Relaxed structures: WV2IrO8

In WV2IrO8, one V atom in 6 (site 2 of 2) was replaced by Sc, Mo or In. All runs used one cell of 36 atoms, in which the atoms and the lattice relaxed.

WV2IrO8 (Imm2), spin-polarized, relaxed in HSE12s:
{"group": "Imm2", "cell": {"a": 6.485, "b": 6.551, "c": 5.877}, "sites": [["Ir", "2b", 0, 0.5, 0.9913], ["O", "4c", 0.1982, 0.5, 0.259], ["O", "4c", 0.2059, 0.5, 0.7323], ["O", "4d", 0, 0.196, 0.9828], ["O", "4d", 0, 0.1961, 0.5162], ["V", "2a", 0, 0, 0.2501], ["V", "2b", 0, 0.5, 0.5248], ["W", "2a", 0, 0, 0.7531]]}

WV2IrO8 (Imm2), spin-polarized, relaxed in HSE06:
{"group": "Imm2", "cell": {"a": 6.524, "b": 6.595, "c": 5.857}, "sites": [["Ir", "2b", 0, 0.5, 0.9895], ["O", "4c", 0.198, 0.5, 0.2575], ["O", "4c", 0.2087, 0.5, 0.7339], ["O", "4d", 0, 0.1964, 0.5155], ["O", "4d", 0, 0.1976, 0.9833], ["V", "2a", 0, 0, 0.2501], ["V", "2b", 0, 0.5, 0.5269], ["W", "2a", 0, 0, 0.7531]]}

Sc substituting for V (site 2 of 2) in WV2IrO8 (Imm2), 1 in 6, spin-polarized, relaxed in r2SCAN:
36
Lattice="0 -6.5263 0 -6.5849 0 0 -3.2924 3.2632 -8.9587" pbc="T T T"
Ir -6.585 -3.263 -8.882
O -8.576 -3.263 -8.792
O -4.593 -3.263 -8.792
V -6.585 0 -7.484
W -3.292 -3.263 -7.426
O -6.585 -1.892 -7.382
O -3.292 -1.289 -7.45
O -3.292 1.289 -7.45
O -6.585 1.892 -7.382
V -6.585 -3.263 -6.116
O -8.584 -3.263 -6.022
O -4.585 -3.263 -6.022
O -7.895 0 -5.921
O -5.275 0 -5.921
Ir -3.292 0 -5.893
O -6.585 -4.565 -4.584
O -6.585 -1.961 -4.584
W -6.585 0 -4.565
V -3.292 -3.263 -4.46
O -3.292 -1.38 -4.396
O -3.292 1.38 -4.396
O -5.284 0 -3.153
V -3.292 0 -3.157
O -1.301 0 -3.153
Ir -6.585 -3.263 -3.009
O -4.597 -3.263 -2.888
O -1.988 -3.263 -2.888
O -3.292 -5.242 -1.521
W -3.292 -3.263 -1.51
O -3.292 -1.284 -1.521
Sc -6.585 0 -1.538
O -6.585 -4.486 -1.43
O -6.585 -2.04 -1.43
V -6.585 -3.263 -0.04
O -4.581 -3.263 -0.048
O -2.003 -3.263 -0.048

Sc substituting for V (site 2 of 2) in WV2IrO8 (Imm2), 1 in 6, spin-polarized, relaxed in PBEsol:
36
Lattice="0 -6.5456 0 -6.597 0 0 -3.2985 3.2728 -8.7569" pbc="T T T"
Ir -6.597 -3.273 -8.67
O -8.582 -3.273 -8.601
O -4.612 -3.273 -8.601
O -3.298 -1.306 -7.278
V -6.597 0 -7.3
O -3.298 1.306 -7.278
W -3.298 -3.273 -7.227
O -6.597 -1.878 -7.217
O -6.597 1.878 -7.217
V -6.597 -3.273 -5.998
O -8.561 -3.273 -5.832
O -4.633 -3.273 -5.832
O -7.931 0 -5.848
O -5.263 0 -5.848
Ir -3.298 0 -5.756
O -6.597 -4.578 -4.496
O -6.597 -1.967 -4.496
W -6.597 0 -4.49
V -3.298 -3.273 -4.356
O -3.298 -1.401 -4.301
O -3.298 1.401 -4.301
O -5.265 0 -3.082
V -3.298 0 -3.098
O -1.332 0 -3.082
Ir -6.597 -3.273 -2.953
O -4.621 -3.273 -2.866
O -1.976 -3.273 -2.866
O -3.298 -5.262 -1.485
W -3.298 -3.273 -1.473
O -3.298 -1.283 -1.485
Sc -6.597 0 -1.508
O -6.597 -4.498 -1.377
O -6.597 -2.048 -1.377
V -6.597 -3.273 -0.017
O -4.604 -3.273 -0.005
O -1.993 -3.273 -0.005

Sc substituting for V (site 2 of 2) in WV2IrO8 (Imm2), 1 in 6, spin-polarized, relaxed in HSE12s:
36
Lattice="0 -6.482 0 -6.5343 0 0 -3.2671 3.241 -8.9501" pbc="T T T"
Ir -6.534 -3.241 -8.887
O -8.523 -3.241 -8.787
O -4.546 -3.241 -8.787
O -3.267 -1.282 -7.465
V -6.534 0 -7.472
O -3.267 1.282 -7.465
W -3.267 -3.241 -7.44
O -6.534 -1.916 -7.355
O -6.534 1.916 -7.355
V -6.534 -3.241 -6.108
O -8.524 -3.241 -6.04
O -4.544 -3.241 -6.04
O -7.817 0 -5.893
O -5.252 0 -5.893
Ir -3.267 0 -5.898
O -6.534 -4.538 -4.579
O -6.534 -1.944 -4.579
W -6.534 0 -4.555
V -3.267 -3.241 -4.458
O -3.267 -1.336 -4.368
O -3.267 1.336 -4.368
O -5.246 0 -3.151
V -3.267 0 -3.158
O -1.288 0 -3.151
Ir -6.534 -3.241 -2.992
O -4.541 -3.241 -2.868
O -1.993 -3.241 -2.868
O -3.267 -5.2 -1.535
W -3.267 -3.241 -1.514
O -3.267 -1.282 -1.535
Sc -6.534 0 -1.528
O -6.534 -4.453 -1.406
O -6.534 -2.029 -1.406
V -6.534 -3.241 -0.053
O -4.55 -3.241 -0.074
O -1.984 -3.241 -0.074

Sc substituting for V (site 2 of 2) in WV2IrO8 (Imm2), 1 in 6, spin-polarized, relaxed in HSE06:
36
Lattice="0 -6.5179 0 -6.5725 0 0 -3.2863 3.259 -8.9437" pbc="T T T"
Ir -6.573 -3.259 -8.869
O -8.568 -3.259 -8.779
O -4.577 -3.259 -8.779
V -6.573 0 -7.469
W -3.286 -3.259 -7.426
O -6.573 -1.909 -7.356
O -3.286 -1.288 -7.446
O -3.286 1.288 -7.446
O -6.573 1.909 -7.356
V -6.573 -3.259 -6.121
O -8.572 -3.259 -6.031
O -4.573 -3.259 -6.031
O -7.874 0 -5.893
O -5.271 0 -5.893
Ir -3.286 0 -5.882
O -6.573 -4.563 -4.579
O -6.573 -1.955 -4.579
W -6.573 0 -4.559
V -3.286 -3.259 -4.452
O -3.286 -1.36 -4.373
O -3.286 1.36 -4.373
V -3.286 0 -3.168
O -5.278 0 -3.148
O -1.295 0 -3.148
Ir -6.573 -3.259 -2.996
O -4.577 -3.259 -2.869
O -1.996 -3.259 -2.869
O -3.286 -5.232 -1.525
W -3.286 -3.259 -1.51
O -3.286 -1.286 -1.525
Sc -6.573 0 -1.534
O -6.573 -4.477 -1.409
O -6.573 -2.041 -1.409
V -6.573 -3.259 -0.05
O -4.575 -3.259 -0.066
O -1.998 -3.259 -0.066

Mo substituting for V (site 2 of 2) in WV2IrO8 (Imm2), 1 in 6, spin-polarized, relaxed in r2SCAN:
36
Lattice="0 -6.5591 0 -6.6911 0 0 -3.3456 3.2796 -8.7309" pbc="T T T"
O -8.61 -3.28 -8.658
Ir -6.691 -3.28 -8.67
O -4.772 -3.28 -8.658
W -3.346 -3.28 -7.331
O -3.346 -1.328 -7.337
V -6.691 0 -7.275
O -3.346 1.328 -7.337
O -6.691 -1.888 -7.195
O -6.691 1.888 -7.195
V -6.691 -3.28 -5.971
O -8.73 -3.28 -5.886
O -4.652 -3.28 -5.886
Ir -3.346 0 -5.766
O -8.038 0 -5.722
O -5.344 0 -5.722
O -6.691 -4.59 -4.413
V -3.346 -3.28 -4.389
O -6.691 -1.969 -4.413
W -6.691 0 -4.394
O -3.346 -1.383 -4.287
O -3.346 1.383 -4.287
V -3.346 0 -3.05
Ir -6.691 -3.28 -2.887
O -5.398 0 -2.95
O -1.293 0 -2.95
O -4.685 -3.28 -2.837
O -2.006 -3.28 -2.837
O -3.346 -5.261 -1.505
W -3.346 -3.28 -1.484
O -3.346 -1.298 -1.505
O -6.691 -4.679 -1.443
O -6.691 -1.881 -1.443
Mo -6.691 0 -1.277
V -6.691 -3.28 -0.053
O -4.639 -3.28 -0.075
O -2.053 -3.28 -0.075

Mo substituting for V (site 2 of 2) in WV2IrO8 (Imm2), 1 in 6, spin-polarized, relaxed in PBEsol:
36
Lattice="0 -6.5916 0 -6.6959 0 0 -3.348 3.2958 -8.5035" pbc="T T T"
O -8.61 -3.296 -8.449
Ir -6.696 -3.296 -8.426
O -4.781 -3.296 -8.449
W -3.348 -3.296 -7.141
O -3.348 -1.337 -7.136
V -6.696 0 -7.064
O -3.348 1.337 -7.136
O -6.696 -1.877 -7.004
O -6.696 1.877 -7.004
V -6.696 -3.296 -5.818
O -8.703 -3.296 -5.686
O -4.689 -3.296 -5.686
O -8.069 0 -5.645
O -5.322 0 -5.645
Ir -3.348 0 -5.616
O -6.696 -4.618 -4.297
V -3.348 -3.296 -4.265
O -6.696 -1.973 -4.297
W -6.696 0 -4.326
O -3.348 -1.409 -4.179
O -3.348 1.409 -4.179
V -3.348 0 -2.994
O -5.357 0 -2.87
O -1.339 0 -2.87
Ir -6.696 -3.296 -2.787
O -4.693 -3.296 -2.803
O -2.003 -3.296 -2.803
O -3.348 -5.279 -1.449
W -3.348 -3.296 -1.425
O -3.348 -1.312 -1.449
O -6.696 -4.689 -1.348
O -6.696 -1.903 -1.348
Mo -6.696 0 -1.309
V -6.696 -3.296 -0.086
O -4.701 -3.296 -0.038
O -1.995 -3.296 -0.038

Mo substituting for V (site 2 of 2) in WV2IrO8 (Imm2), 1 in 6, spin-polarized, relaxed in HSE12s:
36
Lattice="0 -6.4874 0 -6.6134 0 0 -3.3067 3.2437 -8.7974" pbc="T T T"
O -8.532 -3.244 -8.712
Ir -6.613 -3.244 -8.747
O -4.694 -3.244 -8.712
W -3.307 -3.244 -7.395
O -3.307 -1.319 -7.348
V -6.613 0 -7.335
O -3.307 1.319 -7.348
O -6.613 -1.903 -7.236
O -6.613 1.903 -7.236
O -8.627 -3.244 -5.96
V -6.613 -3.244 -6.025
O -4.599 -3.244 -5.96
Ir -3.307 0 -5.791
O -7.918 0 -5.742
O -5.309 0 -5.742
O -6.613 -4.545 -4.476
O -6.613 -1.942 -4.476
V -3.307 -3.244 -4.425
W -6.613 0 -4.417
O -3.307 -1.334 -4.284
O -3.307 1.334 -4.284
V -3.307 0 -3.068
O -5.328 0 -2.995
O -1.285 0 -2.995
Ir -6.613 -3.244 -2.945
O -4.607 -3.244 -2.84
O -2.006 -3.244 -2.84
O -3.307 -5.2 -1.519
O -6.613 -4.64 -1.491
W -3.307 -3.244 -1.502
O -6.613 -1.848 -1.491
O -3.307 -1.288 -1.519
Mo -6.613 0 -1.295
O -4.592 -3.244 -0.094
O -2.022 -3.244 -0.094
V -6.613 -3.244 -0.011

Mo substituting for V (site 2 of 2) in WV2IrO8 (Imm2), 1 in 6, spin-polarized, relaxed in HSE06:
36
Lattice="0 -6.5236 0 -6.6537 0 0 -3.3268 3.2618 -8.7804" pbc="T T T"
O -8.576 -3.262 -8.698
Ir -6.654 -3.262 -8.722
O -4.731 -3.262 -8.698
W -3.327 -3.262 -7.379
O -3.327 -1.322 -7.33
V -6.654 0 -7.321
O -3.327 1.322 -7.33
O -6.654 -1.897 -7.231
O -6.654 1.897 -7.231
V -6.654 -3.262 -6.024
O -8.679 -3.262 -5.942
O -4.629 -3.262 -5.942
Ir -3.327 0 -5.77
O -7.978 0 -5.734
O -5.329 0 -5.734
O -6.654 -4.57 -4.468
O -6.654 -1.954 -4.468
V -3.327 -3.262 -4.416
W -6.654 0 -4.412
O -3.327 -1.358 -4.285
O -3.327 1.358 -4.285
V -3.327 0 -3.077
O -5.363 0 -2.984
O -1.29 0 -2.984
Ir -6.654 -3.262 -2.939
O -4.645 -3.262 -2.838
O -2.008 -3.262 -2.838
O -3.327 -5.23 -1.51
O -6.654 -4.666 -1.49
W -3.327 -3.262 -1.502
O -6.654 -1.857 -1.49
O -3.327 -1.293 -1.51
Mo -6.654 0 -1.283
O -4.623 -3.262 -0.087
O -2.031 -3.262 -0.087
V -6.654 -3.262 -0.008

In substituting for V (site 2 of 2) in WV2IrO8 (Imm2), 1 in 6, spin-polarized, relaxed in r2SCAN:
36
Lattice="0 -6.5254 0 -6.5995 0 0 -3.2998 3.2627 -8.9991" pbc="T T T"
Ir -6.6 -3.263 -8.905
O -8.581 -3.263 -8.792
O -4.618 -3.263 -8.792
O -3.3 -1.283 -7.483
V -6.6 0 -7.524
O -3.3 1.283 -7.483
W -3.3 -3.263 -7.433
O -6.6 -1.892 -7.41
O -6.6 1.892 -7.41
V -6.6 -3.263 -6.143
O -8.603 -3.263 -6.043
O -4.596 -3.263 -6.043
O -7.916 0 -5.955
O -5.283 0 -5.955
Ir -3.3 0 -5.921
O -6.6 -4.561 -4.612
O -6.6 -1.965 -4.612
W -6.6 0 -4.61
V -3.3 -3.263 -4.472
O -3.3 -1.382 -4.423
O -3.3 1.382 -4.423
O -5.27 0 -3.217
V -3.3 0 -3.184
O -1.329 0 -3.217
Ir -6.6 -3.263 -3.032
O -4.605 -3.263 -2.899
O -1.994 -3.263 -2.899
O -3.3 -5.244 -1.518
W -3.3 -3.263 -1.515
O -3.3 -1.282 -1.518
In -6.6 0 -1.535
O -6.6 -4.463 -1.441
O -6.6 -2.063 -1.441
V -6.6 -3.263 -0.026
O -4.588 -3.263 -0.049
O -2.012 -3.263 -0.049

In substituting for V (site 2 of 2) in WV2IrO8 (Imm2), 1 in 6, spin-polarized, relaxed in PBEsol:
36
Lattice="0 -6.5466 0 -6.6132 0 0 -3.3066 3.2733 -8.8006" pbc="T T T"
V -3.307 0 -8.796
Ir -6.613 -3.273 -8.697
O -8.59 -3.273 -8.596
O -4.636 -3.273 -8.596
O -3.307 -1.303 -7.307
V -6.613 0 -7.33
O -3.307 1.303 -7.307
W -3.307 -3.273 -7.224
O -6.613 -1.881 -7.245
O -6.613 1.881 -7.245
V -6.613 -3.273 -6.019
O -8.582 -3.273 -5.854
O -4.645 -3.273 -5.854
O -7.959 0 -5.892
O -5.267 0 -5.892
Ir -3.307 0 -5.784
W -6.613 0 -4.553
O -6.613 -4.58 -4.534
O -6.613 -1.966 -4.534
V -3.307 -3.273 -4.358
O -3.307 -1.405 -4.33
O -3.307 1.405 -4.33
O -5.252 0 -3.157
O -1.361 0 -3.157
V -3.307 0 -3.123
Ir -6.613 -3.273 -2.986
O -4.632 -3.273 -2.879
O -1.982 -3.273 -2.879
O -3.307 -5.264 -1.482
W -3.307 -3.273 -1.477
O -3.307 -1.283 -1.482
In -6.613 0 -1.511
O -6.613 -4.459 -1.4
O -6.613 -2.088 -1.4
O -4.609 -3.273 -0.001
O -2.004 -3.273 -0.001

In substituting for V (site 2 of 2) in WV2IrO8 (Imm2), 1 in 6, spin-polarized, relaxed in HSE12s:
36
Lattice="0 -6.4805 0 -6.5484 0 0 -3.2742 3.2402 -8.9844" pbc="T T T"
Ir -6.548 -3.24 -8.903
O -8.524 -3.24 -8.778
O -4.573 -3.24 -8.778
O -3.274 -1.275 -7.496
V -6.548 0 -7.508
O -3.274 1.275 -7.496
W -3.274 -3.24 -7.449
O -6.548 -1.914 -7.376
O -6.548 1.914 -7.376
O -8.545 -3.24 -6.056
V -6.548 -3.24 -6.131
O -4.552 -3.24 -6.056
O -7.836 0 -5.923
O -5.261 0 -5.923
Ir -3.274 0 -5.924
O -6.548 -4.535 -4.605
O -6.548 -1.945 -4.605
W -6.548 0 -4.594
V -3.274 -3.24 -4.468
O -3.274 -1.338 -4.391
O -3.274 1.338 -4.391
O -5.235 0 -3.206
V -3.274 0 -3.181
O -1.313 0 -3.206
Ir -6.548 -3.24 -3.012
O -4.55 -3.24 -2.877
O -1.999 -3.24 -2.877
O -3.274 -5.199 -1.53
W -3.274 -3.24 -1.518
O -3.274 -1.281 -1.53
In -6.548 0 -1.53
O -6.548 -4.434 -1.419
O -6.548 -2.046 -1.419
O -4.558 -3.24 -0.073
O -1.99 -3.24 -0.073
V -6.548 -3.24 -0.042

In substituting for V (site 2 of 2) in WV2IrO8 (Imm2), 1 in 6, spin-polarized, relaxed in HSE06:
36
Lattice="0 -6.5177 0 -6.5881 0 0 -3.294 3.2589 -8.9795" pbc="T T T"
Ir -6.588 -3.259 -8.887
O -8.571 -3.259 -8.771
O -4.605 -3.259 -8.771
O -3.294 -1.281 -7.478
V -6.588 0 -7.505
O -3.294 1.281 -7.478
W -3.294 -3.259 -7.433
O -6.588 -1.907 -7.38
O -6.588 1.907 -7.38
V -6.588 -3.259 -6.144
O -8.593 -3.259 -6.049
O -4.583 -3.259 -6.049
O -7.895 0 -5.923
O -5.281 0 -5.923
Ir -3.294 0 -5.91
O -6.588 -4.56 -4.606
O -6.588 -1.957 -4.606
W -6.588 0 -4.601
V -3.294 -3.259 -4.462
O -3.294 -1.362 -4.397
O -3.294 1.362 -4.397
O -5.266 0 -3.208
V -3.294 0 -3.192
O -1.322 0 -3.208
Ir -6.588 -3.259 -3.018
O -4.586 -3.259 -2.878
O -2.002 -3.259 -2.878
O -3.294 -5.231 -1.519
W -3.294 -3.259 -1.515
O -3.294 -1.286 -1.519
In -6.588 0 -1.532
O -6.588 -4.456 -1.422
O -6.588 -2.062 -1.422
O -4.583 -3.259 -0.065
O -2.005 -3.259 -0.065
V -6.588 -3.259 -0.038
